YNi9Ga4 (I4/mcm)

The starting structure is that of YCo9Si4 (I4/mcm), with Co replaced by Ni, and Si replaced by Ga.

VASP relaxed the atoms and the lattice in PBE, with PBE PAW potentials (Ni_pv, Ga_d, Y_sv), a 520 eV cutoff, Gaussian smearing of 0.1 eV and 5×5×5 k-points along the computed cell's own vectors. The spins are collinear and spin–orbit coupling is left out, so no moment has an orbital part. An atom's moment is the part within a sphere round it, so the atoms' moments needn't add up to the cell's.

Computing times, on virtual CPUs of a shared server
Method | k-points | Work | Runs | Total CPU time
PBE (VASP) | 5×5×5 | 1 cell of 28 atoms, relaxed | 2 | 4.4 h
A total includes any relaxation, mostly from another method's geometry, and further runs for band edges, spin states, other properties or references, whose cells and meshes can differ.

The PBE formation energy is against the pure elements, each relaxed by the same method, and has no fitted corrections. In a test on known compounds, such values lay typically 0.05 eV per atom from measured enthalpies, and over 0.18 in one case of ten. It doesn't show whether the crystal is stable against other compounds.

Net spin moment of the 28-atom cell: PBE gives 0.00 μB
Formation energy: PBE gives −0.404 eV/atom
Volume: PBE gives 13.20 Å³ per atom

In PBE the state given has no atom with a moment of 0.1 μB or more, and no gap or one of under 0.1 eV. Its spins started with sizes of 1.5 μB on Ni. The crystal was relaxed from a start with parallel spins. No antiparallel start was tried, and one might keep its moments. The relaxation kept the symmetry of the atoms and their starting spins. Any distortions of under 0.02 Å were then averaged out.

The crystal is tetragonal (I4/mcm). Its 28-atom cell in JSON:
{"lattice_angstrom": [[-3.9876, 3.9876, 5.8124], [3.9876, -3.9876, 5.8124], [3.9876, 3.9876, -5.8124]], "species": ["Ni", "Ni", "Ni", "Ni", "Ni", "Ni", "Ni", "Ni", "Ni", "Ni", "Ni", "Ni", "Ni", "Ni", "Ni", "Ni", "Ni", "Ni", "Ga", "Ga", "Ga", "Ga", "Ga", "Ga", "Ga", "Ga", "Y", "Y"], "fractional": [[0.0661, 0.2025, 0.2686], [0.9339, 0.7975, 0.7314], [0.5661, 0.2975, 0.8636], [0.4339, 0.7025, 0.1364], [0.7975, 0.0661, 0.8636], [0.2025, 0.9339, 0.1364], [0.7025, 0.5661, 0.2686], [0.2975, 0.4339, 0.7314], [0.4407, 0.9407, 0.7387], [0.202, 0.702, 0.2613], [0.9407, 0.202, 0.5], [0.702, 0.4407, 0.5], [0.5593, 0.0593, 0.2613], [0.798, 0.298, 0.7387], [0.0593, 0.798, 0.5], [0.298, 0.5593, 0.5], [0.0, 0.5, 0.5], [0.5, 0.0, 0.5], [0.055, 0.555, 0.8553], [0.6997, 0.1997, 0.1447], [0.555, 0.6997, 0.5], [0.1997, 0.055, 0.5], [0.945, 0.445, 0.1447], [0.3003, 0.8003, 0.8553], [0.445, 0.3003, 0.5], [0.8003, 0.945, 0.5], [0.75, 0.75, 0.0], [0.25, 0.25, 0.0]]}

Spin moments in μB, in the same order of atoms:
PBE: 0.00 0.00 0.00 0.00 0.00 0.00 0.00 0.00 0.00 0.00 0.00 0.00 0.00 0.00 0.00 0.00 0.00 0.00 0.00 0.00 0.00 0.00 0.00 0.00 0.00 0.00 0.00 0.00